Relaxed structures from a DFT study of C on O's site in Ga2O3 (R-3c); C relaxed off the site, like an interstitial beside a vacancy

They can include metastable forms, forms that only their symmetry keeps from distorting, and reference structures, such as a clean host or a free molecule. Many lattices were held, and may come from another functional.

A supercell with the defect (1 C, 32 Ga and 47 O atoms, charge +4), relaxed in r2SCAN:
80
Lattice="-4.9964 -8.6539 0 -9.9927 0 0 -4.9964 -2.8846 -8.9768" pbc="T T T"
Ga -14.984 -8.646 -8.667
Ga -9.967 -8.577 -8.668
Ga -12.45 -4.389 -8.669
Ga -7.576 -4.321 -8.675
Ga -4.994 -2.874 -8.459
O -14.018 -10.106 -7.861
O -9.003 -10.062 -7.889
O -11.697 -8.8 -7.866
O -16.74 -8.748 -7.88
O -14.226 -7.068 -7.862
O -6.517 -5.711 -7.878
O -14.209 -4.463 -7.901
O -6.766 -2.756 -7.905
O -9.222 -7.064 -7.793
O -11.51 -5.79 -7.792
O -9.257 -4.445 -7.797
O -11.788 -2.773 -7.844
Ga -12.495 -7.254 -7.021
Ga -7.46 -7.158 -7.022
Ga -10.035 -2.87 -7.016
Ga -17.505 -10.02 -6.557
Ga -12.503 -10.155 -6.499
Ga -14.949 -5.711 -6.5
Ga -10.005 -5.78 -6.287
O -10.682 -10.435 -5.576
O -15.815 -10.234 -5.649
O -13.219 -8.556 -5.645
O -8.272 -8.567 -5.612
O -10.97 -7.279 -5.572
O -15.966 -7.141 -5.649
O -13.267 -5.859 -5.612
O -8.222 -5.867 -5.577
O -10.821 -4.189 -5.575
O -5.689 -3.99 -5.646
O -8.489 -2.884 -5.61
C -4.961 -2.886 -5.611
Ga -15.002 -8.641 -4.935
Ga -9.953 -8.711 -4.723
Ga -12.511 -4.399 -4.667
Ga -7.507 -4.267 -4.722
Ga -12.456 -7.261 -4.2
Ga -7.498 -7.166 -4.202
Ga -10.034 -2.896 -4.207
O -6.512 -8.629 -3.432
O -14.216 -7.352 -3.426
O -9.227 -7.349 -3.36
O -6.703 -5.617 -3.355
O -9.021 -4.314 -3.361
O -11.785 -2.991 -3.377
O -9.258 -1.318 -3.426
O -11.513 -8.71 -3.348
O -11.746 -5.668 -3.342
O -4.008 -4.357 -3.336
O -6.763 -3.009 -3.313
O -4.215 -1.3 -3.323
Ga -4.99 -2.888 -2.762
Ga -9.988 -5.773 -2.556
Ga -4.971 -5.84 -2.555
Ga -2.455 -1.375 -2.555
Ga -7.576 -1.445 -2.547
Ga -14.994 -8.656 -2.187
Ga -9.982 -8.614 -1.923
Ga -12.467 -4.359 -1.901
Ga -7.538 -4.336 -1.923
O -5.717 -4.36 -1.189
O -3.375 -2.778 -1.198
O -5.919 -1.515 -1.173
O -13.359 -8.763 -1.052
O -8.242 -8.806 -1.125
O -5.716 -7.188 -1.051
O -10.748 -7.08 -1.117
O -13.508 -5.768 -1.122
O -8.486 -5.769 -1.122
O -10.747 -4.46 -1.13
O -8.243 -2.733 -1.121
O -10.917 -1.369 -1.073
Ga -12.466 -7.178 -0.346
Ga -7.538 -7.201 -0.32
Ga -9.983 -2.922 -0.324
Ga -5.003 -2.879 -0.058

A supercell with the defect (1 C, 64 Ga and 95 O atoms, charge +4), relaxed in r2SCAN:
160
Lattice="9.9927 -5.7693 -4.4884 0 11.5386 -4.4884 9.9927 5.7693 4.4884" pbc="T T T"
Ga 9.996 5.774 -8.398
Ga 12.507 7.279 -6.551
Ga 10.018 2.918 -6.493
Ga 7.472 7.173 -6.494
O 11.723 0.162 -5.618
O 9.026 1.497 -5.616
O 6.76 2.79 -5.604
O 11.706 2.825 -5.609
O 14.185 4.461 -5.598
O 9.303 4.665 -5.643
O 6.53 5.769 -5.61
C 10.026 5.769 -5.61
O 9.303 6.872 -5.577
O 4.249 7.079 -5.617
O 14.185 7.077 -5.622
O 6.76 8.748 -5.616
O 11.706 8.712 -5.611
O 9.026 10.04 -5.603
O 13.985 10.077 -5.621
Ga 9.981 0.036 -4.794
Ga 5.021 8.643 -4.793
Ga 14.968 8.639 -4.787
Ga 12.506 4.259 -4.669
Ga 7.472 4.365 -4.725
Ga 10.019 8.619 -4.726
Ga 9.972 -2.799 -4.189
Ga 12.488 1.417 -4.191
Ga 7.49 1.456 -4.195
Ga 4.981 5.778 -4.194
Ga 14.988 5.765 -4.195
Ga 17.424 10.044 -4.192
Ga 2.573 10.069 -4.191
Ga 7.507 10.088 -4.196
Ga 12.497 10.093 -4.188
O 10.977 -4.271 -3.389
O 10.757 -1.291 -3.365
O 8.477 -0.001 -3.366
O 13.472 -0.001 -3.366
O 5.741 1.312 -3.37
O 10.757 1.29 -3.366
O 15.727 1.311 -3.354
O 3.264 3.033 -3.354
O 8.263 3.047 -3.398
O 15.975 4.318 -3.368
O 3.254 5.648 -3.365
O 13.208 5.637 -3.418
O 5.73 7.347 -3.363
O 15.746 7.341 -3.367
O 0.77 7.358 -3.381
O 3.496 8.641 -3.365
O 8.498 8.623 -3.393
O 13.488 8.666 -3.367
O 10.763 9.949 -3.351
O 0.815 9.954 -3.393
O 5.754 9.966 -3.364
O 15.723 9.96 -3.368
O 18.199 11.638 -3.403
O 8.256 11.675 -3.37
O 13.247 11.66 -3.366
O 10.985 12.958 -3.355
O 8.263 -3.048 -3.334
O 13.236 2.99 -3.33
O 5.975 4.346 -3.348
O 10.976 4.269 -3.343
O 8.207 5.669 -3.328
O 10.808 7.353 -3.339
O 18.491 8.684 -3.338
O 3.216 11.67 -3.314
Ga 9.997 5.764 -2.821
Ga 7.491 -1.457 -2.537
Ga 12.488 -1.418 -2.54
Ga 9.972 2.798 -2.542
Ga 4.993 2.89 -2.543
Ga 14.997 2.877 -2.53
Ga 2.505 7.214 -2.543
Ga 12.566 7.238 -2.54
Ga 17.499 7.219 -2.536
Ga 7.432 7.263 -2.54
Ga 4.996 11.542 -2.536
Ga 9.994 11.533 -2.54
Ga 14.974 11.529 -2.537
Ga 5.013 0.002 -1.953
Ga 17.478 4.341 -1.951
Ga 2.509 4.362 -1.954
Ga 7.49 12.967 -1.953
Ga 9.981 -0.037 -1.937
Ga 14.965 -0.007 -1.949
Ga 7.431 4.342 -1.917
Ga 12.506 4.253 -1.887
Ga 4.975 8.668 -1.944
Ga 10.035 8.702 -1.916
Ga 15.013 8.664 -1.939
Ga 12.501 12.96 -1.948
O 16.721 -0.161 -1.154
O 1.49 2.917 -1.156
O 9.26 4.318 -1.248
O 11.616 5.849 -1.246
O 9.108 7.132 -1.241
O 11.761 14.564 -1.154
O 4.002 -1.423 -1.118
O 11.723 -0.163 -1.113
O 6.747 -0.149 -1.123
O 4.243 1.564 -1.124
O 9.226 1.582 -1.121
O 14.232 1.57 -1.119
O 6.516 2.876 -1.121
O 11.483 2.851 -1.087
O 16.509 2.892 -1.122
O 4.24 4.198 -1.124
O 14.236 4.204 -1.12
O 19.218 4.186 -1.122
O 6.728 5.929 -1.089
O 16.74 5.917 -1.121
O 3.992 7.23 -1.11
O 13.995 7.191 -1.125
O 6.752 8.524 -1.119
O 11.761 8.512 -1.089
O 9.225 10.226 -1.118
O 14.242 10.228 -1.114
O 6.49 11.538 -1.121
O 11.501 11.538 -1.122
O 9.225 12.85 -1.125
O 6.752 14.553 -1.124
O 1.624 -0.08 -0.998
O 19.253 1.45 -0.994
O 9.108 15.944 -1.002
Ga 2.513 1.516 -0.357
Ga 7.485 1.427 -0.292
Ga 12.502 1.406 -0.289
Ga 17.423 1.426 -0.325
Ga 4.972 5.775 -0.294
Ga 15.005 5.766 -0.29
Ga 7.49 10.109 -0.29
Ga 12.502 10.117 -0.295
Ga 10.035 14.374 -0.327
Ga 9.992 5.769 -0.169
Ga 10.018 2.831 0.314
Ga 5.005 2.891 0.287
Ga 14.986 2.878 0.301
Ga 7.439 7.214 0.311
Ga 12.522 7.26 0.312
Ga 9.994 11.544 0.297
O 15.968 1.422 1.105
O 5.982 1.45 1.125
O 13.257 2.735 1.111
O 3.243 2.778 1.087
O 8.279 2.801 1.121
O 10.757 4.446 1.121
O 5.734 4.457 1.111
O 15.734 4.456 1.126
O 8.466 5.769 1.123
O 13.416 5.769 1.122
O 10.757 7.092 1.124
O 8.279 8.736 1.125
O 10.985 10.119 1.112
O 8.256 11.401 1.127
Ga 7.439 4.323 1.935
Ga 12.522 4.278 1.933
Ga 10.018 8.708 1.931
Ga 9.992 5.769 2.415

A supercell with the defect (1 C, 32 Ga and 47 O atoms, charge +4), relaxed in HSE06:
80
Lattice="-4.9859 -8.6358 0 -9.9717 0 0 -4.9859 -2.8786 -8.9693" pbc="T T T"
Ga -14.949 -8.63 -8.654
Ga -9.943 -8.56 -8.654
Ga -12.422 -4.383 -8.654
Ga -7.558 -4.311 -8.662
Ga -4.979 -2.867 -8.442
O -13.989 -10.088 -7.854
O -8.981 -10.042 -7.886
O -11.668 -8.782 -7.857
O -16.701 -8.725 -7.874
O -14.191 -7.056 -7.855
O -6.504 -5.698 -7.87
O -14.178 -4.452 -7.9
O -6.746 -2.751 -7.906
O -9.198 -7.052 -7.786
O -11.485 -5.78 -7.784
O -9.234 -4.435 -7.79
O -11.762 -2.77 -7.831
Ga -12.466 -7.243 -7.018
Ga -7.441 -7.138 -7.019
Ga -10.013 -2.867 -7.011
Ga -17.46 -9.99 -6.558
Ga -12.478 -10.137 -6.493
Ga -14.911 -5.701 -6.495
Ga -9.982 -5.771 -6.27
O -10.661 -10.419 -5.569
O -15.781 -10.211 -5.646
O -8.254 -8.558 -5.605
O -13.19 -8.542 -5.641
O -10.942 -7.267 -5.561
O -15.928 -7.128 -5.646
O -8.204 -5.856 -5.568
O -13.239 -5.842 -5.606
O -10.797 -4.187 -5.565
O -5.678 -3.981 -5.641
O -8.466 -2.88 -5.603
C -4.958 -2.883 -5.605
Ga -14.968 -8.624 -4.938
Ga -9.925 -8.694 -4.715
Ga -12.477 -4.403 -4.654
Ga -7.493 -4.259 -4.714
Ga -12.426 -7.255 -4.19
Ga -7.479 -7.151 -4.192
Ga -10.013 -2.892 -4.198
O -6.497 -8.612 -3.427
O -14.183 -7.338 -3.421
O -9.203 -7.334 -3.354
O -6.684 -5.61 -3.351
O -9.002 -4.306 -3.355
O -11.76 -2.986 -3.378
O -9.235 -1.32 -3.42
O -11.489 -8.698 -3.342
O -11.717 -5.666 -3.335
O -3.996 -4.351 -3.326
O -6.743 -3.007 -3.299
O -4.205 -1.302 -3.311
Ga -4.974 -2.887 -2.766
Ga -9.963 -5.764 -2.556
Ga -4.957 -5.831 -2.555
Ga -2.448 -1.374 -2.556
Ga -7.557 -1.447 -2.546
Ga -14.96 -8.641 -2.186
Ga -9.96 -8.601 -1.91
Ga -12.44 -4.351 -1.887
Ga -7.516 -4.329 -1.911
O -5.703 -4.353 -1.183
O -3.368 -2.777 -1.196
O -5.905 -1.513 -1.165
O -8.224 -8.788 -1.122
O -5.702 -7.177 -1.051
O -10.725 -7.071 -1.113
O -13.474 -5.759 -1.12
O -8.462 -5.759 -1.119
O -10.724 -4.449 -1.128
O -8.225 -2.732 -1.118
O -10.893 -1.369 -1.076
O -13.331 -8.745 -1.049
Ga -12.44 -7.167 -0.355
Ga -7.517 -7.189 -0.327
Ga -9.961 -2.916 -0.331
Ga -4.99 -2.875 -0.054

A supercell with the defect (1 C, 32 Ga and 47 O atoms, charge +4), relaxed in PBEsol:
80
Lattice="-5.0039 -8.667 0 -10.0078 0 0 -5.0039 -2.889 -8.9679" pbc="T T T"
Ga -9.98 -8.594 -8.652
Ga -12.468 -4.399 -8.654
Ga -7.583 -4.33 -8.655
Ga -15.006 -8.664 -8.647
Ga -4.999 -2.883 -8.427
O -14.036 -10.126 -7.852
O -9.015 -10.08 -7.877
O -16.765 -8.77 -7.867
O -11.713 -8.82 -7.854
O -14.244 -7.08 -7.854
O -6.522 -5.725 -7.867
O -14.228 -4.475 -7.89
O -6.775 -2.762 -7.891
O -9.236 -7.077 -7.781
O -11.523 -5.8 -7.782
O -9.267 -4.458 -7.784
O -11.806 -2.78 -7.835
Ga -12.509 -7.268 -7.021
Ga -7.47 -7.176 -7.022
Ga -10.05 -2.879 -7.015
Ga -12.525 -10.17 -6.485
Ga -17.535 -10.049 -6.536
Ga -14.966 -5.732 -6.49
Ga -10.017 -5.79 -6.27
O -10.686 -10.454 -5.568
O -15.834 -10.255 -5.64
O -13.235 -8.567 -5.637
O -8.282 -8.584 -5.604
O -10.987 -7.29 -5.564
O -15.991 -7.156 -5.641
O -13.284 -5.87 -5.606
O -8.23 -5.883 -5.57
O -10.833 -4.195 -5.569
O -5.686 -3.998 -5.64
O -8.498 -2.89 -5.602
C -4.966 -2.894 -5.605
Ga -15.021 -8.658 -4.937
Ga -9.963 -8.715 -4.718
Ga -12.533 -4.396 -4.675
Ga -7.521 -4.278 -4.72
Ga -12.473 -7.269 -4.185
Ga -7.505 -7.178 -4.186
Ga -10.049 -2.901 -4.193
O -6.517 -8.645 -3.428
O -14.238 -7.363 -3.423
O -9.238 -7.361 -3.353
O -6.712 -5.624 -3.351
O -9.031 -4.32 -3.355
O -11.802 -2.996 -3.371
O -9.269 -1.318 -3.424
O -11.525 -8.724 -3.345
O -11.764 -5.671 -3.34
O -4.012 -4.365 -3.335
O -6.769 -3.016 -3.311
O -4.219 -1.3 -3.319
Ga -4.993 -2.892 -2.779
Ga -10.002 -5.782 -2.56
Ga -4.976 -5.849 -2.555
Ga -7.582 -1.449 -2.551
Ga -2.457 -1.378 -2.555
Ga -15.012 -8.67 -2.177
Ga -9.996 -8.631 -1.907
Ga -12.485 -4.367 -1.891
Ga -7.544 -4.344 -1.908
O -5.724 -4.377 -1.184
O -3.375 -2.784 -1.196
O -5.929 -1.518 -1.17
O -13.371 -8.781 -1.05
O -8.251 -8.824 -1.12
O -10.762 -7.091 -1.115
O -13.527 -5.779 -1.119
O -8.499 -5.78 -1.118
O -10.76 -4.472 -1.127
O -8.253 -2.738 -1.12
O -10.935 -1.374 -1.07
O -5.723 -7.198 -1.049
Ga -12.485 -7.193 -0.351
Ga -7.545 -7.215 -0.328
Ga -9.997 -2.928 -0.335
Ga -5.007 -2.888 -0.062
